Crystal record: Hf3Ru4Ge4 (Immm)

Hf3Ru4Ge4 was modelled from Hf3Ni4Ge4 (Immm) by replacing Ni by Ru.

How was it computed?
The geometry is from r2SCAN (VASP, 500 eV cutoff) under symmetry constraints. Values from PBEsol (VASP), the machine-learned potential PET-OMat-S and vdW-DF3-opt1 (Quantum ESPRESSO) follow a separate relaxation.

Computing times, on virtual CPUs of a shared Intel Xeon server
Method | k-points | One run
r2SCAN (VASP) | 8×8×8 | not given
PBEsol (VASP) | 8×8×8 | not given
vdW-DF3-opt1 (Quantum ESPRESSO) | 8×8×8 | 5.3 min on 16 CPUs
rSCAN (VASP) | 8×8×8 | not given
PET-OMat-S | n/a | under 1 s on 1 CPU
One run is the wall time to compute the 11-atom cell from scratch, at fixed geometry with those k-points, plus any analysis of its bands, orbitals and charges, which differs between methods.

vdW-DF3-opt1 is a nonlocal van der Waals functional of the third generation, whose exchange and kernel were fitted together to molecular dimers. The density of states is a broadened average over interpolated bands, and can be 20% or more from the value at the Fermi level itself.

Where are the atoms?
The crystal is orthorhombic (Immm). Its primitive cell in POSCAR format:
Hf3Ru4Ge4
1.0
-3.875 0 0
0 6.9747 0
1.9375 -3.4873 -6.6094
Ru Ge Hf
4 4 3
Direct
0.6727 0.9727 0.3454
0.3273 0.0273 0.6546
0.6727 0.3727 0.3454
0.3273 0.6273 0.6546
0.5 0.6924 0
0.5 0.3076 0
0.7812 0.7812 0.5624
0.2188 0.2188 0.4376
0 0 0
0.1265 0.6265 0.2531
0.8735 0.3735 0.7469

What does the calculation predict?
Property | r2SCAN | PBEsol | PET-OMat-S | vdW-DF3-opt1
Formation energy (eV/atom) | −0.586 | −0.572 | −0.528 | n/a
Volume per atom (Å³) | 16.24 | 16.01 | 16.57 | 16.08
Bulk modulus (GPa) | n/a | n/a | 179 | n/a
Density of states within 0.4 eV of E_F (states/eV per atom) | 0.60 | 0.65 | n/a | 0.66

It has no band gap in r2SCAN, and the states at the Fermi level are mainly Ru d.

What is known of its stability?
At 0 K, PET-OMat-S finds it unstable, with imaginary vibration in a supercell of 22 atoms (down to 25i cm⁻¹).